Ag2MnSiO4 (Pmn21)

The starting structure is that of Li2CdGeO4 (Pmn21), with Cd replaced by Mn, Ge replaced by Si, and Li replaced by Ag.

VASP relaxed the atoms and the lattice in PBE+U, with PBE PAW potentials (O, Si, Mn_pv, Ag), a 520 eV cutoff, Gaussian smearing of 0.05 eV, U = 3.9 eV on Mn d and 4×4×4 k-points along the computed cell's own vectors. r2SCAN was run once at that geometry, with no U, from the same starting spins. The spins are collinear and spin–orbit coupling is left out, so no moment has an orbital part. An atom's moment is the part within a sphere round it, so the atoms' moments needn't add up to the cell's. In a test, such moments on V to Ni lay typically 0.2 to 0.4 μB from measured ordered moments. In a test, a search of spin orders like the one below ended with antiparallel spins for three in four known antiferromagnets, and with parallel ones for seven in eight ferromagnets.

Computing times, on virtual CPUs of a shared Intel Xeon server
Method | k-points | Work | Runs | Total CPU time
PBE+U (VASP) | 4×4×4 | 1 cell of 16 atoms, relaxed | 3 | 37 min
r2SCAN (VASP) | 4×4×4 | 1 cell of 16 atoms, fixed geometry | 1 | 31 min
A total includes any relaxation, mostly from another method's geometry, and further runs for band edges, spin states, other properties or references, whose cells and meshes can differ.

The PBE+U formation energy is against the pure elements, each relaxed by the same method but with no U on Mn. It includes the fitted corrections of Wang et al. (2021) that the Materials Project uses: −0.687 eV for each O and −1.668 eV for each Mn. In a test on known compounds, such values lay typically 0.05 eV per atom from measured enthalpies, and over 0.18 in one case of ten. It doesn't show whether the crystal is stable against other compounds.

The crystal is orthorhombic, Pmn21 (No. 31), with a = 6.377 Å, b = 6.368 Å, c = 5.518 Å. These and the sites are of the conventional cell, and the computed one has 16 atoms.

Element | Site | Position | Spin moment in PBE+U (μB) | Spin moment in r2SCAN (μB)
O | 2a | 0, 0.9214, 0.6054 | 0.03 | 0.04
O | 2a | 0, 0.1383, 0.1792 | 0.02 | 0.04
O | 4b | 0.2158, 0.2815, 0.5648 | 0.02 | 0.04
Si | 2a | 0, 0.1559, 0.4775 | 0.01 | 0.01
Mn | 2a | 0, 0.8660, 0.9778 | 4.59 | 4.49
Ag | 4b | 0.2608, 0.3665, 0.0012 | 0.01 | 0.01

Net spin moment of the 16-atom cell: PBE+U gives 10.00 μB, r2SCAN gives 9.99 μB
Formation energy: PBE+U gives −1.819 eV/atom
Volume: PBE+U gives 14.00 Å³ per atom

In PBE+U the state given has parallel spins, and a gap at the computed k-points. Its spins started with sizes of 5 μB on Mn. The crystal was first relaxed from a start with parallel spins, and one other pattern of signs was then tried at that geometry. The first state is the one given. The other had antiparallel spins that cancel, and lay within 1 meV per atom of Mn of it, above or below. So small a difference leaves the true order open. The relaxation kept the symmetry of the atoms and their starting spins. Any distortions of under 0.02 Å were then averaged out.